Relaxed structures: SnSi2CGe2

Hydrostatic pressure was applied to SnSi2CGe2. The atoms and the lattice relaxed at each pressure.

SnSi2CGe2 (P3m1), unstable to distortion according to a learned potential, relaxed in PBEsol (Quantum ESPRESSO):
{"group": "P3m1", "cell": {"a": 3.774, "c": 18.877}, "sites": [["C", "1a", 0, 0, 0.4033], ["C", "1c", "2/3", "1/3", 0.7036], ["Ge", "1a", 0, 0, 0.8506], ["Ge", "1b", "1/3", "2/3", 0.0222], ["Ge", "1b", "1/3", "2/3", 0.5507], ["Ge", "1c", "2/3", "1/3", 0.2286], ["Si", "1a", 0, 0, 0.5042], ["Si", "1a", 0, 0, 0.9767], ["Si", "1b", "1/3", "2/3", 0.6769], ["Si", "1c", "2/3", "1/3", 0.804], ["Sn", "1b", "1/3", "2/3", 0.161], ["Sn", "1c", "2/3", "1/3", 0.3682]]}

SnSi2CGe2 (P3m1), at 5 GPa, relaxed in r2SCAN (VASP):
{"group": "P3m1", "cell": {"a": 3.72, "c": 18.597}, "sites": [["C", "1a", 0, 0, 0.4025], ["C", "1c", "2/3", "1/3", 0.7037], ["Ge", "1a", 0, 0, 0.8515], ["Ge", "1b", "1/3", "2/3", 0.0229], ["Ge", "1b", "1/3", "2/3", 0.5505], ["Ge", "1c", "2/3", "1/3", 0.2283], ["Si", "1a", 0, 0, 0.5039], ["Si", "1a", 0, 0, 0.9775], ["Si", "1b", "1/3", "2/3", 0.6764], ["Si", "1c", "2/3", "1/3", 0.8049], ["Sn", "1b", "1/3", "2/3", 0.1611], ["Sn", "1c", "2/3", "1/3", 0.3669]]}

SnSi2CGe2 (P3m1), at 5 GPa, relaxed in PBEsol (Quantum ESPRESSO):
{"group": "P3m1", "cell": {"a": 3.696, "c": 18.635}, "sites": [["C", "1a", 0, 0, 0.4032], ["C", "1c", "2/3", "1/3", 0.7026], ["Ge", "1a", 0, 0, 0.8508], ["Ge", "1b", "1/3", "2/3", 0.0224], ["Ge", "1b", "1/3", "2/3", 0.5516], ["Ge", "1c", "2/3", "1/3", 0.2298], ["Si", "1a", 0, 0, 0.5044], ["Si", "1a", 0, 0, 0.9762], ["Si", "1b", "1/3", "2/3", 0.6772], ["Si", "1c", "2/3", "1/3", 0.8035], ["Sn", "1b", "1/3", "2/3", 0.16], ["Sn", "1c", "2/3", "1/3", 0.3684]]}

SnSi2CGe2 (P3m1), at 10 GPa, relaxed in r2SCAN (VASP):
{"group": "P3m1", "cell": {"a": 3.66, "c": 18.398}, "sites": [["C", "1a", 0, 0, 0.4023], ["C", "1c", "2/3", "1/3", 0.703], ["Ge", "1a", 0, 0, 0.8518], ["Ge", "1b", "1/3", "2/3", 0.0232], ["Ge", "1b", "1/3", "2/3", 0.5511], ["Ge", "1c", "2/3", "1/3", 0.229], ["Si", "1a", 0, 0, 0.5039], ["Si", "1a", 0, 0, 0.9772], ["Si", "1b", "1/3", "2/3", 0.6765], ["Si", "1c", "2/3", "1/3", 0.8046], ["Sn", "1b", "1/3", "2/3", 0.1605], ["Sn", "1c", "2/3", "1/3", 0.3669]]}

SnSi2CGe2 (P3m1), at 10 GPa, relaxed in PBEsol (Quantum ESPRESSO):
{"group": "P3m1", "cell": {"a": 3.59, "c": 18.756}, "sites": [["C", "1a", 0, 0, 0.4054], ["C", "1c", "2/3", "1/3", 0.7017], ["Ge", "1a", 0, 0, 0.8509], ["Ge", "1b", "1/3", "2/3", 0.0214], ["Ge", "1b", "1/3", "2/3", 0.5542], ["Ge", "1c", "2/3", "1/3", 0.2337], ["Si", "1a", 0, 0, 0.5047], ["Si", "1a", 0, 0, 0.9732], ["Si", "1b", "1/3", "2/3", 0.6774], ["Si", "1c", "2/3", "1/3", 0.8013], ["Sn", "1b", "1/3", "2/3", 0.1561], ["Sn", "1c", "2/3", "1/3", 0.3699]]}

SnSi2CGe2 (P3m1), at 15 GPa, relaxed in r2SCAN (VASP):
{"group": "P3m1", "cell": {"a": 3.608, "c": 18.245}, "sites": [["C", "1a", 0, 0, 0.4023], ["C", "1c", "2/3", "1/3", 0.7023], ["Ge", "1a", 0, 0, 0.8519], ["Ge", "1b", "1/3", "2/3", 0.0233], ["Ge", "1b", "1/3", "2/3", 0.5517], ["Ge", "1c", "2/3", "1/3", 0.2299], ["Si", "1a", 0, 0, 0.504], ["Si", "1a", 0, 0, 0.9767], ["Si", "1b", "1/3", "2/3", 0.6767], ["Si", "1c", "2/3", "1/3", 0.8041], ["Sn", "1b", "1/3", "2/3", 0.1599], ["Sn", "1c", "2/3", "1/3", 0.3672]]}

SnSi2CGe2 (P3m1), at 15 GPa, relaxed in PBEsol (Quantum ESPRESSO):
{"group": "P3m1", "cell": {"a": 3.531, "c": 18.645}, "sites": [["C", "1a", 0, 0, 0.4054], ["C", "1c", "2/3", "1/3", 0.701], ["Ge", "1a", 0, 0, 0.8514], ["Ge", "1b", "1/3", "2/3", 0.0221], ["Ge", "1b", "1/3", "2/3", 0.5553], ["Ge", "1c", "2/3", "1/3", 0.2344], ["Si", "1a", 0, 0, 0.5043], ["Si", "1a", 0, 0, 0.9728], ["Si", "1b", "1/3", "2/3", 0.6779], ["Si", "1c", "2/3", "1/3", 0.8005], ["Sn", "1b", "1/3", "2/3", 0.1556], ["Sn", "1c", "2/3", "1/3", 0.3694]]}
